Relaxed structures: Sn2Cr3Se8

In Sn2Cr3Se8, every Se atom was replaced by S or Te. Each began in the structure of Sn2Cr3Se8, and the atoms and the lattice relaxed within its symmetry.

Sn2Cr3S8 (C2/m), held on the lattice of Sn2Cr3Se8, spin-polarized, relaxed in PBEsol (GPAW):
{"group": "C2/m", "cell": {"a": 13.486, "b": 7.409, "c": 6.263, "beta": 108.64}, "sites": [["Cr", "2a", 0, 0, 0], ["Cr", "4h", 0, 0.2523, 0.5], ["S", "4i", 0.0936, 0, 0.7272], ["S", "4i", 0.1078, 0.5, 0.686], ["S", "8j", 0.1062, 0.225, 0.2626], ["Sn", "4i", 0.2488, 0, 0.514]]}
